Relaxed structures: In2AlAs3

In In2AlAs3, every As atom was replaced by P or Sb. Each began in the structure of In2AlAs3, and the atoms and the lattice relaxed within its symmetry.

In2AlAs3 (P3m1), relaxed in r2SCAN+rVV10 (VASP):
{"group": "P3m1", "cell": {"a": 4.201, "c": 10.312}, "sites": [["Al", "1a", 0, 0, 0.917], ["As", "1a", 0, 0, 0.6801], ["As", "1b", "1/3", "2/3", 0.9866], ["As", "1c", "2/3", "1/3", 0.3346], ["In", "1b", "1/3", "2/3", 0.243], ["In", "1c", "2/3", "1/3", 0.5887]]}

In2AlP3 (P3m1), relaxed in r2SCAN+rVV10 (VASP):
{"group": "P3m1", "cell": {"a": 4.058, "c": 9.962}, "sites": [["Al", "1a", 0, 0, 0.9167], ["In", "1b", "1/3", "2/3", 0.2428], ["In", "1c", "2/3", "1/3", 0.5891], ["P", "1a", 0, 0, 0.6807], ["P", "1b", "1/3", "2/3", 0.986], ["P", "1c", "2/3", "1/3", 0.3347]]}

In2AlSb3 (P3m1), relaxed in r2SCAN+rVV10 (VASP):
{"group": "P3m1", "cell": {"a": 4.529, "c": 11.099}, "sites": [["Al", "1a", 0, 0, 0.9174], ["In", "1b", "1/3", "2/3", 0.2444], ["In", "1c", "2/3", "1/3", 0.5875], ["Sb", "1a", 0, 0, 0.6774], ["Sb", "1b", "1/3", "2/3", 0.9893], ["Sb", "1c", "2/3", "1/3", 0.334]]}

In2AlP3 (P3m1), held on the lattice of In2AlAs3, relaxed in r2SCAN (VASP):
{"group": "P3m1", "cell": {"a": 4.216, "c": 10.343}, "sites": [["Al", "1a", 0, 0, 0.9148], ["In", "1b", "1/3", "2/3", 0.2441], ["In", "1c", "2/3", "1/3", 0.5898], ["P", "1a", 0, 0, 0.68], ["P", "1b", "1/3", "2/3", 0.9868], ["P", "1c", "2/3", "1/3", 0.3345]]}

In2AlP3 (P3m1), held on the lattice of In2AlAs3, relaxed in PBEsol (VASP):
{"group": "P3m1", "cell": {"a": 4.209, "c": 10.312}, "sites": [["Al", "1a", 0, 0, 0.9153], ["In", "1b", "1/3", "2/3", 0.2442], ["In", "1c", "2/3", "1/3", 0.5896], ["P", "1a", 0, 0, 0.6794], ["P", "1b", "1/3", "2/3", 0.9871], ["P", "1c", "2/3", "1/3", 0.3344]]}

In2AlP3 (P3m1), held on the lattice of In2AlAs3, relaxed in LDA (GPAW):
{"group": "P3m1", "cell": {"a": 4.163, "c": 10.195}, "sites": [["Al", "1a", 0, 0, 0.9156], ["In", "1b", "1/3", "2/3", 0.2445], ["In", "1c", "2/3", "1/3", 0.5891], ["P", "1a", 0, 0, 0.6788], ["P", "1b", "1/3", "2/3", 0.9877], ["P", "1c", "2/3", "1/3", 0.3343]]}

In2AlP3 (P3m1), held on the lattice of In2AlAs3, relaxed in r2SCAN+rVV10 (VASP):
{"group": "P3m1", "cell": {"a": 4.202, "c": 10.309}, "sites": [["Al", "1a", 0, 0, 0.9151], ["In", "1b", "1/3", "2/3", 0.244], ["In", "1c", "2/3", "1/3", 0.5896], ["P", "1a", 0, 0, 0.68], ["P", "1b", "1/3", "2/3", 0.9868], ["P", "1c", "2/3", "1/3", 0.3346]]}
